Relaxed structures: Pb7S3Se4

One point defect at a time was put into Pb7S3Se4: Se-on-S antisite (site 2 of 3); Pb interstitial. The perfect cell has 42 atoms. Its lattice was held, and the atoms relaxed.

Pb7S3Se4 (Cm), relaxed in r2SCAN:
{"group": "Cm", "cell": {"a": 7.458, "b": 4.306, "c": 24.735, "beta": 95.77}, "sites": [["Pb", "2a", 0.0015, 0, 0.0045], ["Pb", "2a", 0.0735, 0.5, 0.7202], ["Pb", "2a", 0.1419, 0, 0.4257], ["Pb", "2a", 0.2138, 0.5, 0.1414], ["Pb", "2a", 0.2857, 0, 0.857], ["Pb", "2a", 0.3577, 0.5, 0.5729], ["Pb", "2a", 0.426, 0, 0.2783], ["S", "2a", 0.07, 0, 0.21], ["S", "2a", 0.3577, 0, 0.0729], ["S", "2a", 0.4295, 0.5, 0.7885], ["Se", "2a", 0.1436, 0.5, 0.9307], ["Se", "2a", 0.2155, 0, 0.6465], ["Se", "2a", 0.284, 0.5, 0.3521], ["Se", "2a", 0.4998, 0, 0.4993]]}

Pb7S3Se4 (Cm), relaxed in PBEsol:
{"group": "Cm", "cell": {"a": 7.368, "b": 4.254, "c": 24.429, "beta": 95.77}, "sites": [["Pb", "2a", 0.0016, 0, 0.0047], ["Pb", "2a", 0.0736, 0.5, 0.7205], ["Pb", "2a", 0.1418, 0, 0.4255], ["Pb", "2a", 0.2137, 0.5, 0.1414], ["Pb", "2a", 0.2857, 0, 0.857], ["Pb", "2a", 0.3577, 0.5, 0.573], ["Pb", "2a", 0.4259, 0, 0.278], ["S", "2a", 0.0699, 0, 0.2099], ["S", "2a", 0.3577, 0, 0.0729], ["S", "2a", 0.4296, 0.5, 0.7886], ["Se", "2a", 0.1436, 0.5, 0.9307], ["Se", "2a", 0.2156, 0, 0.6466], ["Se", "2a", 0.2839, 0.5, 0.3519], ["Se", "2a", 0.4998, 0, 0.4993]]}

A neutral Se-on-S antisite (site 2 of 3) in Pb7S3Se4 (Cm), 42-atom cell, relaxed in r2SCAN:
42
Lattice="0 -7.4583 0 -6.4591 -3.7292 0 2.153 -1.2431 -24.6101" pbc="T T T"
Se -4.311 -9.947 -22.886
Se -2.153 -6.21 -22.886
Se 0.004 -2.489 -22.886
Pb -4.306 -7.458 -21.079
Pb 0 -7.458 -21.079
Pb -2.153 -3.729 -21.079
S -2.154 -8.701 -19.397
S -4.306 -4.973 -19.401
S 0 -4.972 -19.401
Pb -4.306 -9.943 -17.725
Pb -2.154 -6.216 -17.725
Pb -0.001 -2.486 -17.725
Se -4.306 -7.458 -15.918
Se -0.001 -7.458 -15.914
Se -2.153 -3.729 -15.914
Pb -2.153 -8.701 -14.111
Pb -4.306 -4.972 -14.111
Pb 0 -4.972 -14.111
Se -4.306 -9.95 -12.305
Se -2.148 -6.212 -12.305
Se -0.004 -2.484 -12.306
Pb -4.306 -7.458 -10.498
Pb 0 -7.458 -10.501
Pb -2.153 -3.729 -10.501
Se -2.168 -8.693 -8.696
Se -4.306 -4.99 -8.696
Se 0.016 -4.963 -8.696
Pb -4.306 -9.991 -6.886
Pb -2.112 -6.192 -6.886
Pb -0.04 -2.463 -6.886
Se -4.306 -7.458 -5.171
S 0.001 -7.458 -5.166
S -2.153 -3.73 -5.166
Pb -2.113 -8.725 -3.444
Pb -0.04 -4.996 -3.444
Pb -4.306 -4.926 -3.444
S -4.306 -9.927 -1.764
S -2.168 -6.224 -1.764
S 0.015 -2.494 -1.764
Pb -4.306 -7.458 -0.1
Pb 0 -7.458 -0.079
Pb -2.153 -3.729 -0.079

A neutral Se-on-S antisite (site 2 of 3) in Pb7S3Se4 (Cm), 42-atom cell, relaxed in PBEsol:
42
Lattice="0 -7.3675 0 -6.3805 -3.6838 0 2.1268 -1.2279 -24.3053" pbc="T T T"
Se -4.258 -9.826 -22.604
Se -2.127 -6.135 -22.604
Se 0.004 -2.458 -22.604
Pb -4.254 -7.368 -20.817
Pb -0.001 -7.367 -20.816
Pb -2.127 -3.683 -20.816
S -2.127 -8.595 -19.16
S -4.254 -4.912 -19.163
S 0 -4.911 -19.163
Pb -4.254 -9.822 -17.512
Pb -2.128 -6.14 -17.512
Pb -0.001 -2.455 -17.512
Se -4.254 -7.367 -15.724
Se -0.001 -7.367 -15.722
Se -2.127 -3.683 -15.722
Pb -2.128 -8.595 -13.939
Pb -4.254 -4.912 -13.939
Pb 0 -4.911 -13.939
Se -4.254 -9.829 -12.153
Se -2.122 -6.137 -12.153
Se -0.005 -2.453 -12.153
Pb -4.253 -7.368 -10.372
Pb 0 -7.368 -10.365
Pb -2.127 -3.684 -10.365
Se -2.144 -8.585 -8.584
Se -4.253 -4.933 -8.584
Se 0.018 -4.902 -8.584
Pb -4.253 -9.872 -6.794
Pb -2.084 -6.116 -6.794
Pb -0.041 -2.432 -6.794
Se -4.253 -7.368 -5.104
S 0.001 -7.367 -5.098
S -2.126 -3.685 -5.098
Pb -2.086 -8.619 -3.399
Pb -4.253 -4.866 -3.398
Pb -0.039 -4.935 -3.398
S -4.254 -9.805 -1.743
S -2.143 -6.149 -1.743
S 0.015 -2.465 -1.743
Pb -4.254 -7.367 -0.096
Pb 0 -7.367 -0.086
Pb -2.127 -3.684 -0.086

A neutral Pb interstitial in Pb7S3Se4 (Cm), 42-atom cell, relaxed in r2SCAN:
43
Lattice="0 -7.4583 0 -6.4591 -3.7292 0 2.153 -1.2431 -24.6101" pbc="T T T"
Se -4.267 -9.939 -22.946
Se -2.088 -6.165 -22.946
Se 0.048 -2.456 -22.945
Pb -4.253 -7.431 -21.184
Pb 0.052 -7.431 -21.187
Pb -2.1 -3.701 -21.187
S -2.13 -8.657 -19.534
S -4.256 -4.975 -19.543
S 0.078 -4.927 -19.543
Pb -4.251 -9.897 -17.919
Pb -2.117 -6.2 -17.919
Pb 0.071 -2.469 -17.923
Se -4.255 -7.43 -16.279
Se 0.049 -7.43 -16.043
Se -2.103 -3.699 -16.043
Pb -2.122 -8.661 -14.366
Pb -4.247 -4.97 -14.37
Pb 0.078 -4.938 -14.37
Se -4.267 -10.281 -12.444
Se -1.791 -5.994 -12.444
Se -0.281 -2.266 -12.42
Pb -4.266 -7.423 -12.055
Pb 0.044 -7.421 -10.517
Pb -2.113 -3.699 -10.517
Pb -4.254 -7.431 -9.03
Se -1.796 -8.85 -8.57
Se -0.261 -5.106 -8.575
Se -4.271 -4.593 -8.575
Pb -4.248 -9.912 -6.667
Pb -2.103 -6.195 -6.667
Pb 0.057 -2.461 -6.665
S 0.049 -7.427 -5.113
S -2.106 -3.7 -5.113
S -4.25 -7.433 -4.877
Pb -2.125 -8.66 -3.377
Pb -4.254 -4.976 -3.379
Pb 0.08 -4.929 -3.379
S -4.258 -9.892 -1.739
S -2.124 -6.197 -1.739
S 0.075 -2.471 -1.748
Pb -6.407 -11.161 -0.108
Pb -4.256 -7.43 -0.109
Pb -2.099 -3.701 -0.108

A neutral Pb interstitial in Pb7S3Se4 (Cm), 42-atom cell, relaxed in PBEsol:
43
Lattice="0 -7.3675 0 -6.3805 -3.6838 0 2.1268 -1.2279 -24.3053" pbc="T T T"
Se -4.21 -9.81 -22.665
Se -2.067 -6.098 -22.665
Se 0.047 -2.426 -22.663
Pb -4.201 -7.341 -20.923
Pb 0.049 -7.34 -20.921
Pb -2.076 -3.654 -20.921
S -2.098 -8.555 -19.295
S -4.204 -4.905 -19.303
S 0.069 -4.872 -19.303
Pb -4.203 -9.799 -17.706
Pb -2.074 -6.11 -17.706
Pb 0.049 -2.427 -17.708
Se -4.206 -7.338 -16.074
Se 0.047 -7.339 -15.858
Se -2.079 -3.653 -15.858
Pb -2.126 -8.539 -14.199
Pb -4.2 -4.94 -14.203
Pb 0.1 -4.858 -14.203
Se -4.214 -10.153 -12.296
Se -1.772 -5.924 -12.296
Se -0.279 -2.237 -12.271
Pb -4.218 -7.331 -11.901
Pb 0.044 -7.328 -10.383
Pb -2.089 -3.656 -10.383
Pb -4.195 -7.344 -8.914
Se -1.767 -8.746 -8.458
Se -0.255 -5.043 -8.463
Se -4.218 -4.54 -8.463
Pb -4.196 -9.757 -6.566
Pb -2.105 -6.137 -6.566
Pb 0.089 -2.45 -6.561
S 0.051 -7.338 -5.036
S -2.078 -3.657 -5.036
S -4.195 -7.345 -4.828
Pb -2.078 -8.567 -3.329
Pb -4.201 -4.889 -3.332
Pb 0.057 -4.883 -3.332
S -4.204 -9.783 -1.721
S -2.088 -6.117 -1.721
S 0.067 -2.438 -1.729
Pb -6.329 -11.026 -0.11
Pb -4.205 -7.339 -0.109
Pb -2.073 -3.655 -0.11
